Mn4NiIr3 (I4/mmm)

This crystal was built from Hf4FeIr3 (I4/mmm) by replacing Hf by Mn, then replacing Fe by Ni.

How was it computed?
The geometry is from PBEsol (VASP, 500 eV cutoff) under symmetry constraints. Single-point runs followed with the hybrid HSE06 (our DFT code).

Computing times, on virtual CPUs of a shared AMD EPYC server
Method | k-points | One run
PBEsol (VASP) | 9×9×9 | not given
rMS-RPBEl (VASP) | 9×9×9 | not given
r2SCAN (our DFT code) | 9×9×9 | 96 s on 4 CPUs
HSE06 (our DFT code) | 7×7×7 | 59 s on 12 CPUs
PBEsol+DMFT (w2dynamics) | 10×10×10 | not given
One run is the wall time to compute the 8-atom cell from scratch, at fixed geometry with those k-points, plus any analysis of its bands, orbitals and charges, which differs between methods. DMFT's k-points and times are for primitive cells, which can have fewer atoms, and one run covers its bands and all the iterations of its loop.

The formation energy's elemental references include antiferromagnetic fcc Mn. The anisotropy is the energy with the spins across an axis, as a mean over such directions, less that with them along it. Here that axis is the crystal's main axis of symmetry. It is the spin-orbit part alone, with no dipolar or shape energy, for a perfectly ordered crystal at 0 K, from the magnetic force theorem on a finer k-mesh than the one listed (in the first method, 16×16×16). In tests on 17 metals, PBEsol gave the measured sign for 16, but came within a factor of two for only 10. HSE06 tends to make a metal's bands too wide and its moments too large, so a GGA is often nearer to measurement. The spins were started parallel, and another order may lie lower.

Where are the atoms?
The crystal is tetragonal (I4/mmm). Its primitive cell in extended XYZ format, in Å:
8
Lattice="0 -4.2052 0 -4.2052 0 0 2.1026 -2.1026 -5.9371" pbc="T T T"
Ni 0 0 0
Mn -2.103 -4.205 -4.486
Mn 0 -2.103 -1.451
Mn 0 -2.103 -4.486
Mn -2.103 -4.205 -1.451
Ir -2.103 -2.103 0
Ir -2.103 -2.103 -2.953
Ir 0 -4.205 -2.984

What does the calculation predict?
Method | Formation energy (eV/atom) | Spin moment per atom (μB) | Volume per atom (Å³) | Magnetocrystalline anisotropy (positive for an easy axis), in meV/atom
PBEsol | −0.020 | 1.97 | 13.12 | −0.318
HSE06 | n/a | 2.15 | n/a | n/a

It has no band gap in PBEsol, and the states at the Fermi level are mainly Mn d and Ir d. It has none in HSE06 either. r2SCAN in our DFT code disagrees on the magnetocrystalline anisotropy (positive for an easy axis), giving −0.929 meV/atom. LDA in our DFT code disagrees on the magnetocrystalline anisotropy (positive for an easy axis), giving 0.023 meV/atom. Dynamical mean-field theory (PBEsol+DMFT in w2dynamics; U = 6 eV and J = 0.76 eV on Mn d; U = 8.5 eV and J = 0.93 eV on Ni d) describes the paramagnet at 600 K. Such results depend on U and J. The paramagnet is a bad metal, in which d electrons of Mn scatter too strongly to form quasiparticles, so it has no mass enhancement. It has unscreened d moments of up to 3.5 μB.

What is known of its stability?
At 0 K, PBEsol in our DFT code finds no imaginary vibration at the zone centre.